Relaxed structures: Pb2ZrTiO6

In Pb2ZrTiO6, one Ti atom in 4 was replaced by V or Bi. All runs used one cell of 40 atoms, in which the atoms and the lattice relaxed.

V substituting for Ti in Pb2ZrTiO6 (P4mm), 1 in 4, spin-polarized, relaxed in LDA (VASP):
{"group": "I4mm", "cell": {"a": 7.927, "c": 16.517}, "sites": [["O", "2a", 0, 0, 0.2653], ["O", "2a", 0, 0, 0.4942], ["O", "2a", 0, 0, 0.7631], ["O", "2a", 0, 0, 0], ["O", "4b", 0, 0.5, 0.2627], ["O", "4b", 0, 0.5, 0.4993], ["O", "8d", 0, 0.2482, 0.3782], ["O", "8d", 0, 0.2493, 0.6147], ["O", "8d", 0, 0.2493, 0.1165], ["O", "8d", 0, 0.2495, 0.8786], ["Pb", "8c", 0.2474, 0.2474, 0.0209], ["Pb", "8c", 0.2489, 0.2489, 0.2889], ["Ti", "2a", 0, 0, 0.8916], ["Ti", "4b", 0, 0.5, 0.3915], ["V", "2a", 0, 0, 0.3918], ["Zr", "2a", 0, 0, 0.1452], ["Zr", "2a", 0, 0, 0.6446], ["Zr", "4b", 0, 0.5, 0.143]]}

Bi substituting for Ti in Pb2ZrTiO6 (P4mm), 1 in 4, spin-polarized, relaxed in LDA (VASP):
{"group": "I4mm", "cell": {"a": 8.044, "c": 16.802}, "sites": [["Bi", "2a", 0, 0, 0.3884], ["O", "2a", 0, 0, 0.2548], ["O", "2a", 0, 0, 0.513], ["O", "2a", 0, 0, 0.7626], ["O", "2a", 0, 0, 0.9999], ["O", "4b", 0, 0.5, 0.2601], ["O", "4b", 0, 0.5, 0.4988], ["O", "8d", 0, 0.2465, 0.8776], ["O", "8d", 0, 0.2507, 0.1144], ["O", "8d", 0, 0.2509, 0.6211], ["O", "8d", 0, 0.2681, 0.3711], ["Pb", "8c", 0.2376, 0.2376, 0.7871], ["Pb", "8c", 0.2494, 0.2494, 0.5271], ["Ti", "2a", 0, 0, 0.8947], ["Ti", "4b", 0, 0.5, 0.3927], ["Zr", "2a", 0, 0, 0.1394], ["Zr", "2a", 0, 0, 0.6428], ["Zr", "4b", 0, 0.5, 0.1441]]}
